Relaxed structures: AlTe

In a sheet of AlTe, a fraction x of the Al atoms was replaced by Ga. Every composition used one cell of 8 atoms with 4 of these sites, and the atoms and the in-plane lattice relaxed.

A sheet of Al3GaTe4, relaxed in r2SCAN (VASP):
8
Lattice="-6.1312 5.0688 0 -2.0394 -5.0636 0 0 0 16.582" pbc="T T F"
Te -2.026 -2.152 6.51
Te -4.105 2.919 6.496
Al -4.095 -1.256 7.965
Ga -6.119 3.937 7.998
Al -2.026 -3.792 8.618
Al -4.101 1.207 8.579
Te -4.091 -2.966 10.078
Te -6.119 2.124 10.084

A sheet of Al3GaTe4, relaxed in PBEsol (GPAW):
8
Lattice="-6.061 5.0612 0 -2.0172 -5.0574 0 0 0 16.582" pbc="T T F"
Te -2.001 -2.158 6.499
Te -4.06 2.906 6.482
Al -4.05 -1.259 7.971
Ga -6.048 3.919 8.006
Al -2.004 -3.784 8.612
Al -4.055 1.209 8.57
Te -4.048 -2.951 10.091
Te -6.047 2.134 10.096

A sheet of AlGaTe2, relaxed in r2SCAN (VASP):
8
Lattice="-6.1267 5.0255 0 -2.042 -5.0252 0 0 0 16.5573" pbc="T T F"
Te -2.041 -2.066 6.484
Te -4.083 2.96 6.484
Al -4.083 -1.239 7.964
Al -6.125 3.786 7.964
Ga -2.044 -3.873 8.599
Ga -4.087 1.152 8.599
Te -4.085 -2.872 10.067
Te -6.127 2.153 10.067

A sheet of AlGaTe2, relaxed in PBEsol (GPAW):
8
Lattice="-6.0637 5.0245 0 -2.0207 -5.0238 0 0 0 16.5573" pbc="T T F"
Te -2.021 -2.08 6.475
Te -4.042 2.945 6.475
Al -4.042 -1.242 7.974
Al -6.063 3.782 7.974
Ga -2.021 -3.859 8.588
Ga -4.042 1.165 8.588
Te -4.042 -2.866 10.078
Te -6.063 2.158 10.078

A sheet of AlGa3Te4, relaxed in r2SCAN (VASP):
8
Lattice="-6.1308 5.0266 0 -2.0397 -5.0219 0 0 0 16.5326" pbc="T T F"
Te -2.029 -2.113 6.486
Te -4.1 2.889 6.485
Ga -4.097 -1.198 7.933
Ga -6.114 3.902 7.973
Al -2.029 -3.756 8.595
Ga -4.102 1.147 8.559
Te -4.1 -2.939 10.041
Te -6.112 2.087 10.059

A sheet of AlGa3Te4, relaxed in PBEsol (GPAW):
8
Lattice="-6.0711 5.0216 0 -2.0207 -5.0179 0 0 0 16.5326" pbc="T T F"
Te -2.01 -2.12 6.475
Te -4.061 2.883 6.478
Ga -4.056 -1.202 7.941
Ga -6.059 3.882 7.983
Ga -4.057 1.155 8.549
Al -2.012 -3.751 8.587
Te -4.062 -2.922 10.05
Te -6.05 2.091 10.066

A sheet of GaTe, relaxed in r2SCAN (VASP):
8
Lattice="-6.129 5.0221 0 -2.0413 -5.0201 0 0 0 16.5079" pbc="T T F"
Te -2.042 -2.099 6.48
Te -4.086 2.922 6.48
Ga -4.084 -1.171 7.944
Ga -6.128 3.85 7.944
Ga -2.042 -3.848 8.564
Ga -4.086 1.173 8.564
Te -4.084 -2.92 10.028
Te -6.128 2.101 10.028

A sheet of GaTe, relaxed in PBEsol (GPAW):
8
Lattice="-6.0738 5.0119 0 -2.0225 -5.0093 0 0 0 16.5079" pbc="T T F"
Te -2.024 -2.102 6.472
Te -4.05 2.908 6.472
Ga -4.048 -1.176 7.951
Ga -6.073 3.834 7.951
Ga -2.023 -3.832 8.557
Ga -4.049 1.179 8.557
Te -4.047 -2.906 10.036
Te -6.072 2.105 10.036
